Relaxed structures: AgCu3Se2

In AgCu3Se2, every Cu atom was replaced by Li or Au. Each began in the structure of AgCu3Se2, and the atoms and the lattice relaxed within its symmetry.

AgCu3Se2 (R-3m), unstable to distortion according to a learned potential, relaxed in r2SCAN (VASP):
{"group": "R-3m", "cell": {"a": 4.093, "c": 20.949}, "sites": [["Ag", "3b", 0, 0, 0.5], ["Cu", "3a", 0, 0, 0], ["Cu", "6c", 0, 0, 0.3713], ["Se", "6c", 0, 0, 0.2488]]}

AgCu3Se2 (R-3m), unstable to distortion according to a learned potential, relaxed in PBEsol (VASP):
{"group": "R-3m", "cell": {"a": 4.076, "c": 20.375}, "sites": [["Ag", "3b", 0, 0, 0.5], ["Cu", "3a", 0, 0, 0], ["Cu", "6c", 0, 0, 0.37], ["Se", "6c", 0, 0, 0.2462]]}

AgCu3Se2 (R-3m), unstable to distortion according to a learned potential, relaxed in PBE (CP2K):
{"group": "R-3m", "cell": {"a": 4.154, "c": 21.022}, "sites": [["Ag", "3b", 0, 0, 0.5], ["Cu", "3a", 0, 0, 0], ["Cu", "6c", 0, 0, 0.3704], ["Se", "6c", 0, 0, 0.2473]]}

AgLi3Se2 (R-3m), unstable to distortion according to a learned potential, relaxed in PBEsol (VASP):
{"group": "R-3m", "cell": {"a": 4.145, "c": 20.496}, "sites": [["Ag", "3b", 0, 0, 0.5], ["Li", "3a", 0, 0, 0], ["Li", "6c", 0, 0, 0.377], ["Se", "6c", 0, 0, 0.2528]]}

AgLi3Se2 (R-3m), unstable to distortion according to a learned potential, relaxed in PBE (CP2K):
{"group": "R-3m", "cell": {"a": 4.226, "c": 21.212}, "sites": [["Ag", "3b", 0, 0, 0.5], ["Li", "3a", 0, 0, 0], ["Li", "6c", 0, 0, 0.3779], ["Se", "6c", 0, 0, 0.2556]]}

AgAu3Se2 (R-3m), relaxed in PBEsol (VASP):
{"group": "R-3m", "cell": {"a": 3.977, "c": 25.964}, "sites": [["Ag", "3b", 0, 0, 0.5], ["Au", "3a", 0, 0, 0], ["Au", "6c", 0, 0, 0.3883], ["Se", "6c", 0, 0, 0.2255]]}

AgAu3Se2 (R-3m), relaxed in PBE (CP2K):
{"group": "R-3m", "cell": {"a": 4.045, "c": 26.656}, "sites": [["Ag", "3b", 0, 0, 0.5], ["Au", "3a", 0, 0, 0], ["Au", "6c", 0, 0, 0.3881], ["Se", "6c", 0, 0, 0.2265]]}
